Relaxed structures: TiH2

Biaxial strain was applied to TiH2 in the (001) plane. Positive strain is tensile. The atoms and the rest of the lattice relaxed, so that the only stress is the imposed one.

TiH2 (Fm-3m), -1% biaxial strain in the (001) plane, relaxed in r2SCAN (our DFT code):
{"group": "I4/mmm", "cell": {"a": 3.083, "c": 4.527}, "sites": [["H", "4d", 0, 0.5, 0.25], ["Ti", "2a", 0, 0, 0]]}

TiH2 (Fm-3m), -1% biaxial strain in the (001) plane, relaxed in PBEsol (our DFT code):
{"group": "I4/mmm", "cell": {"a": 3.063, "c": 4.478}, "sites": [["H", "4d", 0, 0.5, 0.25], ["Ti", "2a", 0, 0, 0]]}

TiH2 (Fm-3m), -1% biaxial strain in the (001) plane, relaxed in PBE (VASP):
{"group": "I4/mmm", "cell": {"a": 3.097, "c": 4.526}, "sites": [["H", "4d", 0, 0.5, 0.25], ["Ti", "2a", 0, 0, 0]]}

TiH2 (Fm-3m), +1% biaxial strain in the (001) plane, relaxed in r2SCAN (our DFT code):
{"group": "I4/mmm", "cell": {"a": 3.146, "c": 4.275}, "sites": [["H", "4d", 0, 0.5, 0.25], ["Ti", "2a", 0, 0, 0]]}

TiH2 (Fm-3m), +1% biaxial strain in the (001) plane, relaxed in PBEsol (our DFT code):
{"group": "I4/mmm", "cell": {"a": 3.125, "c": 4.265}, "sites": [["H", "4d", 0, 0.5, 0.25], ["Ti", "2a", 0, 0, 0]]}

TiH2 (Fm-3m), +1% biaxial strain in the (001) plane, relaxed in PBE (VASP):
{"group": "I4/mmm", "cell": {"a": 3.159, "c": 4.315}, "sites": [["H", "4d", 0, 0.5, 0.25], ["Ti", "2a", 0, 0, 0]]}

TiH2 (Fm-3m), +2% biaxial strain in the (001) plane, relaxed in r2SCAN (our DFT code):
{"group": "I4/mmm", "cell": {"a": 3.177, "c": 4.205}, "sites": [["H", "4d", 0, 0.5, 0.25], ["Ti", "2a", 0, 0, 0]]}

TiH2 (Fm-3m), +2% biaxial strain in the (001) plane, relaxed in PBEsol (our DFT code):
{"group": "I4/mmm", "cell": {"a": 3.156, "c": 4.181}, "sites": [["H", "4d", 0, 0.5, 0.25], ["Ti", "2a", 0, 0, 0]]}

TiH2 (Fm-3m), +2% biaxial strain in the (001) plane, relaxed in PBE (VASP):
{"group": "I4/mmm", "cell": {"a": 3.191, "c": 4.233}, "sites": [["H", "4d", 0, 0.5, 0.25], ["Ti", "2a", 0, 0, 0]]}

TiH2 (Fm-3m), +2% biaxial strain in the (001) plane, other dimensions held, relaxed in r2SCAN (our DFT code):
{"group": "I4/mmm", "cell": {"a": 3.177, "c": 4.405}, "sites": [["H", "4d", 0, 0.5, 0.25], ["Ti", "2a", 0, 0, 0]]}

TiH2 (Fm-3m), +2% biaxial strain in the (001) plane, other dimensions held, relaxed in PBEsol (our DFT code):
{"group": "I4/mmm", "cell": {"a": 3.156, "c": 4.376}, "sites": [["H", "4d", 0, 0.5, 0.25], ["Ti", "2a", 0, 0, 0]]}

TiH2 (Fm-3m), +2% biaxial strain in the (001) plane, other dimensions held, relaxed in PBE (VASP):
{"group": "I4/mmm", "cell": {"a": 3.191, "c": 4.424}, "sites": [["H", "4d", 0, 0.5, 0.25], ["Ti", "2a", 0, 0, 0]]}
